Computed properties of Y4AsC2Se (P2/m)

This crystal was derived from Y4AsP2Se (P2/m) by replacing P by C.

The DFT code relaxed the cell in r2SCAN, with the DFT code's soft PAW datasets, plane waves to 500 eV, Gaussian smearing of 0.1 eV. A copy was also relaxed with the hybrid HSE06 and PBEsol.

Computing times, on virtual CPUs of a shared AMD EPYC server
Method | k-points | One run
r2SCAN | 6×10×6 | 2.6 min on 1 CPU
PBEsol | 6×10×6 | 61 s on 1 CPU
r2SCAN+SOC | 6×10×6 | 2 min on 2 CPUs
HSE06 | 5×8×5 | 58 s on 4 CPUs
One run is the wall time to compute the 8-atom cell from scratch, at fixed geometry with those k-points, plus any analysis of its bands, orbitals and charges, which differs between methods.

The formation energy's elemental references include diamond-cubic C. HSE06 tends to make a metal's bands too wide and its moments too large, so a GGA is often nearer to measurement. The density of states is a broadened average over interpolated bands, and can be 20% or more from the value at the Fermi level itself.

The crystal is monoclinic, P2/m (No. 10), with a = 6.549 Å, b = 3.740 Å, c = 6.943 Å, β = 108.2°. Its sites are C 1f (0, 1/2, 1/2), 1g (1/2, 0, 1/2); As 1a (0, 0, 0); Se 1e (1/2, 1/2, 0); Y 2m (0.232, 0, 0.705), 2n (0.264, 1/2, 0.292).

Property | Method and value
Formation energy (eV/atom) | r2SCAN gives −1.187, HSE06 gives −1.093, PBEsol gives −0.990
Volume per atom (Å³) | r2SCAN gives 20.19, HSE06 gives 20.05, PBEsol gives 19.48
Bulk modulus (GPa) | r2SCAN gives 102, HSE06 gives 102, PBEsol gives 104
Density of states at E_F (states/eV per atom) | r2SCAN gives 0.44, HSE06 gives 0.31, PBEsol gives 0.43
Shear modulus (GPa) | r2SCAN gives 56, HSE06 gives 57, PBEsol gives 57
Debye temperature from elasticity (K) | r2SCAN gives 390, HSE06 gives 391, PBEsol gives 390

It has no band gap in r2SCAN. It has none in HSE06 either.

At 0 K, PBEsol finds no imaginary vibration at the zone centre.